Relaxed structures: In4NSb3

Hydrostatic pressure was applied to In4NSb3. The atoms and the lattice relaxed at each pressure.

In4NSb3 (I222), unstable to distortion according to a learned potential, relaxed in PBEsol (VASP):
{"group": "I222", "cell": {"a": 3.333, "b": 7.675, "c": 14.748}, "sites": [["In", "8k", 0.212, 0.3063, 0.6053], ["N", "2b", 0, 0.5, 0.5], ["Sb", "2d", 0, 0.5, 0], ["Sb", "4i", 0, 0, 0.2635]]}

In4NSb3 (I222), at 2 GPa, relaxed in PBEsol (VASP):
{"group": "I222", "cell": {"a": 3.266, "b": 7.634, "c": 14.628}, "sites": [["In", "8k", 0.2172, 0.3066, 0.6058], ["N", "2b", 0, 0.5, 0.5], ["Sb", "2d", 0, 0.5, 0], ["Sb", "4i", 0, 0, 0.2654]]}

In4NSb3 (I222), at 2 GPa, relaxed in r2SCAN (VASP) (doubtful: it relaxed to a cell whose proportions differ from the given one's by over 8%):
{"group": "I222", "cell": {"a": 3.499, "b": 7.426, "c": 14.709}, "sites": [["In", "8k", 0.179, 0.2972, 0.6057], ["N", "2b", 0, 0.5, 0.5], ["Sb", "2d", 0, 0.5, 0], ["Sb", "4i", 0, 0, 0.2537]]}

In4NSb3 (I222), at 4 GPa, relaxed in PBEsol (VASP):
{"group": "I222", "cell": {"a": 3.214, "b": 7.591, "c": 14.53}, "sites": [["In", "8k", 0.2206, 0.3066, 0.6062], ["N", "2b", 0, 0.5, 0.5], ["Sb", "2d", 0, 0.5, 0], ["Sb", "4i", 0, 0, 0.2666]]}

In4NSb3 (I222), at 4 GPa, relaxed in r2SCAN (VASP):
{"group": "I222", "cell": {"a": 3.322, "b": 7.527, "c": 14.65}, "sites": [["In", "8k", 0.1993, 0.3013, 0.6059], ["N", "2b", 0, 0.5, 0.5], ["Sb", "2d", 0, 0.5, 0], ["Sb", "4i", 0, 0, 0.2596]]}

In4NSb3 (I222), at 8 GPa, relaxed in PBEsol (VASP):
{"group": "I222", "cell": {"a": 3.137, "b": 7.508, "c": 14.362}, "sites": [["In", "8k", 0.2265, 0.3066, 0.6069], ["N", "2b", 0, 0.5, 0.5], ["Sb", "2d", 0, 0.5, 0], ["Sb", "4i", 0, 0, 0.2682]]}

In4NSb3 (I222), at 8 GPa, relaxed in r2SCAN (VASP):
{"group": "I222", "cell": {"a": 3.212, "b": 7.477, "c": 14.49}, "sites": [["In", "8k", 0.2073, 0.302, 0.6065], ["N", "2b", 0, 0.5, 0.5], ["Sb", "2d", 0, 0.5, 0], ["Sb", "4i", 0, 0, 0.2624]]}
